Relaxed structures: TaB

Biaxial strain was applied to TaB in the (001) plane. Positive strain is tensile. The atoms and the rest of the lattice relaxed, so that the only stress is the imposed one.

TaB (Cmcm), relaxed in HSEsol (our DFT code):
{"group": "Cmcm", "cell": {"a": 3.255, "b": 8.632, "c": 3.139}, "sites": [["B", "4c", 0, 0.4399, 0.75], ["Ta", "4c", 0, 0.1456, 0.75]]}

TaB (Cmcm), -0.8% biaxial strain in the (001) plane, relaxed in r2SCAN (our DFT code):
{"group": "Cmcm", "cell": {"a": 3.251, "b": 8.617, "c": 3.17}, "sites": [["B", "4c", 0, 0.4394, 0.75], ["Ta", "4c", 0, 0.1455, 0.75]]}

TaB (Cmcm), -0.8% biaxial strain in the (001) plane, relaxed in PBEsol (our DFT code):
{"group": "Cmcm", "cell": {"a": 3.238, "b": 8.581, "c": 3.16}, "sites": [["B", "4c", 0, 0.4393, 0.75], ["Ta", "4c", 0, 0.1456, 0.75]]}

TaB (Cmcm), -0.8% biaxial strain in the (001) plane, relaxed in LDA (VASP):
{"group": "Cmcm", "cell": {"a": 3.225, "b": 8.548, "c": 3.145}, "sites": [["B", "4c", 0, 0.4398, 0.75], ["Ta", "4c", 0, 0.1458, 0.75]]}

TaB (Cmcm), -0.8% biaxial strain in the (001) plane, relaxed in TM (VASP):
{"group": "Cmcm", "cell": {"a": 3.244, "b": 8.6, "c": 3.164}, "sites": [["B", "4c", 0, 0.4394, 0.75], ["Ta", "4c", 0, 0.1454, 0.75]]}

TaB (Cmcm), -0.8% biaxial strain in the (001) plane, relaxed in HSE06 (our DFT code):
{"group": "Cmcm", "cell": {"a": 3.246, "b": 8.607, "c": 3.167}, "sites": [["B", "4c", 0, 0.4394, 0.75], ["Ta", "4c", 0, 0.1456, 0.75]]}

TaB (Cmcm), -0.8% biaxial strain in the (001) plane, relaxed in HSEsol (our DFT code):
{"group": "Cmcm", "cell": {"a": 3.229, "b": 8.563, "c": 3.153}, "sites": [["B", "4c", 0, 0.4393, 0.75], ["Ta", "4c", 0, 0.1457, 0.75]]}

TaB (Cmcm), +0.8% biaxial strain in the (001) plane, relaxed in r2SCAN (our DFT code):
{"group": "Cmcm", "cell": {"a": 3.303, "b": 8.756, "c": 3.141}, "sites": [["B", "4c", 0, 0.4408, 0.75], ["Ta", "4c", 0, 0.1452, 0.75]]}

TaB (Cmcm), +0.8% biaxial strain in the (001) plane, relaxed in PBEsol (our DFT code):
{"group": "Cmcm", "cell": {"a": 3.29, "b": 8.719, "c": 3.13}, "sites": [["B", "4c", 0, 0.4406, 0.75], ["Ta", "4c", 0, 0.1454, 0.75]]}

TaB (Cmcm), +0.8% biaxial strain in the (001) plane, relaxed in LDA (VASP):
{"group": "Cmcm", "cell": {"a": 3.277, "b": 8.685, "c": 3.115}, "sites": [["B", "4c", 0, 0.4411, 0.75], ["Ta", "4c", 0, 0.1455, 0.75]]}

TaB (Cmcm), +0.8% biaxial strain in the (001) plane, relaxed in TM (VASP):
{"group": "Cmcm", "cell": {"a": 3.296, "b": 8.738, "c": 3.135}, "sites": [["B", "4c", 0, 0.4407, 0.75], ["Ta", "4c", 0, 0.1451, 0.75]]}

TaB (Cmcm), +0.8% biaxial strain in the (001) plane, relaxed in HSE06 (our DFT code):
{"group": "Cmcm", "cell": {"a": 3.299, "b": 8.746, "c": 3.137}, "sites": [["B", "4c", 0, 0.4408, 0.75], ["Ta", "4c", 0, 0.1453, 0.75]]}

TaB (Cmcm), +0.8% biaxial strain in the (001) plane, relaxed in HSEsol (our DFT code):
{"group": "Cmcm", "cell": {"a": 3.281, "b": 8.701, "c": 3.124}, "sites": [["B", "4c", 0, 0.4405, 0.75], ["Ta", "4c", 0, 0.1454, 0.75]]}

TaB (Cmcm), +1.6% biaxial strain in the (001) plane, relaxed in r2SCAN (our DFT code):
{"group": "Cmcm", "cell": {"a": 3.329, "b": 8.825, "c": 3.126}, "sites": [["B", "4c", 0, 0.4416, 0.75], ["Ta", "4c", 0, 0.145, 0.75]]}

TaB (Cmcm), +1.6% biaxial strain in the (001) plane, relaxed in PBEsol (our DFT code):
{"group": "Cmcm", "cell": {"a": 3.316, "b": 8.788, "c": 3.116}, "sites": [["B", "4c", 0, 0.4413, 0.75], ["Ta", "4c", 0, 0.1452, 0.75]]}

TaB (Cmcm), +1.6% biaxial strain in the (001) plane, relaxed in LDA (VASP):
{"group": "Cmcm", "cell": {"a": 3.303, "b": 8.754, "c": 3.1}, "sites": [["B", "4c", 0, 0.4419, 0.75], ["Ta", "4c", 0, 0.1453, 0.75]]}

TaB (Cmcm), +1.6% biaxial strain in the (001) plane, relaxed in TM (VASP):
{"group": "Cmcm", "cell": {"a": 3.322, "b": 8.808, "c": 3.12}, "sites": [["B", "4c", 0, 0.4414, 0.75], ["Ta", "4c", 0, 0.1449, 0.75]]}

TaB (Cmcm), +1.6% biaxial strain in the (001) plane, relaxed in HSE06 (our DFT code):
{"group": "Cmcm", "cell": {"a": 3.325, "b": 8.815, "c": 3.123}, "sites": [["B", "4c", 0, 0.4417, 0.75], ["Ta", "4c", 0, 0.145, 0.75]]}

TaB (Cmcm), +1.6% biaxial strain in the (001) plane, relaxed in HSEsol (our DFT code):
{"group": "Cmcm", "cell": {"a": 3.307, "b": 8.77, "c": 3.111}, "sites": [["B", "4c", 0, 0.4413, 0.75], ["Ta", "4c", 0, 0.1451, 0.75]]}

TaB (Cmcm), +1.6% biaxial strain in the (001) plane, other dimensions held, relaxed in r2SCAN (our DFT code):
{"group": "Cmcm", "cell": {"a": 3.329, "b": 8.825, "c": 3.155}, "sites": [["B", "4c", 0, 0.4412, 0.75], ["Ta", "4c", 0, 0.145, 0.75]]}

TaB (Cmcm), +1.6% biaxial strain in the (001) plane, other dimensions held, relaxed in PBEsol (our DFT code):
{"group": "Cmcm", "cell": {"a": 3.316, "b": 8.788, "c": 3.145}, "sites": [["B", "4c", 0, 0.441, 0.75], ["Ta", "4c", 0, 0.1451, 0.75]]}

TaB (Cmcm), +1.6% biaxial strain in the (001) plane, other dimensions held, relaxed in LDA (VASP):
{"group": "Cmcm", "cell": {"a": 3.303, "b": 8.754, "c": 3.13}, "sites": [["B", "4c", 0, 0.4415, 0.75], ["Ta", "4c", 0, 0.1453, 0.75]]}

TaB (Cmcm), +1.6% biaxial strain in the (001) plane, other dimensions held, relaxed in TM (VASP):
{"group": "Cmcm", "cell": {"a": 3.322, "b": 8.808, "c": 3.149}, "sites": [["B", "4c", 0, 0.441, 0.75], ["Ta", "4c", 0, 0.1449, 0.75]]}

TaB (Cmcm), +1.6% biaxial strain in the (001) plane, other dimensions held, relaxed in HSE06 (our DFT code):
{"group": "Cmcm", "cell": {"a": 3.325, "b": 8.815, "c": 3.152}, "sites": [["B", "4c", 0, 0.4412, 0.75], ["Ta", "4c", 0, 0.1451, 0.75]]}

TaB (Cmcm), +1.6% biaxial strain in the (001) plane, other dimensions held, relaxed in HSEsol (our DFT code):
{"group": "Cmcm", "cell": {"a": 3.307, "b": 8.77, "c": 3.139}, "sites": [["B", "4c", 0, 0.4409, 0.75], ["Ta", "4c", 0, 0.1452, 0.75]]}
